Relaxed structures: Fe5Pt3Ni2

In Fe5Pt3Ni2, every Fe atom was replaced by Mn, Co, Cu or Ru. Each began in the structure of Fe5Pt3Ni2, and the atoms and the lattice relaxed within its symmetry.

Fe5Pt3Ni2 (P2/m), spin-polarized, relaxed in LDA (VASP):
{"group": "P2/m", "cell": {"a": 6.279, "b": 2.608, "c": 7.648, "beta": 105.21}, "sites": [["Fe", "1a", 0, 0, 0], ["Fe", "2m", 0.1849, 0, 0.5892], ["Fe", "2m", 0.3852, 0, 0.1992], ["Ni", "2n", 0.1005, 0.5, 0.3], ["Pt", "1h", 0.5, 0.5, 0.5], ["Pt", "2n", 0.2933, 0.5, 0.8912]]}

Ru5Pt3Ni2 (P2/m), held on the lattice of Fe5Pt3Ni2, relaxed in LDA (VASP):
{"group": "P2/m", "cell": {"a": 6.279, "b": 2.608, "c": 7.647, "beta": 105.2}, "sites": [["Ni", "2n", 0.0965, 0.5, 0.2956], ["Pt", "1h", 0.5, 0.5, 0.5], ["Pt", "2n", 0.2985, 0.5, 0.8901], ["Ru", "1a", 0, 0, 0], ["Ru", "2m", 0.1848, 0, 0.5879], ["Ru", "2m", 0.3832, 0, 0.1996]]}
